Monoclinic Mo6CoNiB6 from first principles

This crystal was modelled from Mo3CoB3 (Cmcm) by replacing 50% of the Co by Ni in an ordered pattern.

Structure relaxed by PBEsol in a DFT program. Relaxed separately: the machine-learned potential MACE-MPA-0 and r2SCAN.

Computing times, on virtual CPUs of a shared Intel Xeon (Granite Rapids) server
Method | k-points | One run
PBEsol | 10×10×3 | 2.3 min on 1 CPU
r2SCAN | 10×10×3 | 4.8 min on 1 CPU
MACE-MPA-0 | n/a | under 1 s on 1 CPU
One run is the wall time to compute the 14-atom cell from scratch, at fixed geometry with those k-points, plus any analysis of its bands, orbitals and charges, which differs between methods.

The density of states is a broadened average over interpolated bands, and can be 20% or more from the value at the Fermi level itself. The properties listed below are for a state with no moment on Co or Ni.

{"space_group": "C2/m (No. 12)", "abc_angstrom": [8.379, 3.154, 10.685], "angles": [90, 90.03, 90], "sites": [["B", "4i", 0.0871, 0, 0.8956], ["B", "4i", 0.0853, 0, 0.6021], ["B", "4i", 0.2067, 0, 0.7495], ["Ni", "2b", 0, 0.5, 0], ["Co", "2d", 0, 0.5, 0.5], ["Mo", "4i", 0.2127, 0, 0.1081], ["Mo", "4i", 0.2126, 0, 0.3927], ["Mo", "4i", 0.4995, 0, 0.2511]]}

At 0 K, MACE-MPA-0 finds no imaginary vibration in a supercell of 56 atoms.

Property | Method and value
Formation energy (eV/atom) | PBEsol gives −0.565, MACE-MPA-0 gives −0.506, r2SCAN gives −0.505
Volume per atom (Å³) | PBEsol gives 10.08, MACE-MPA-0 gives 10.28, r2SCAN gives 10.21
Bulk modulus (GPa) | MACE-MPA-0 gives 363
Density of states within 0.4 eV of E_F (states/eV per atom) | PBEsol gives 0.41, r2SCAN gives 0.39

It has no band gap in PBEsol, and the states at the Fermi level are mainly Mo d.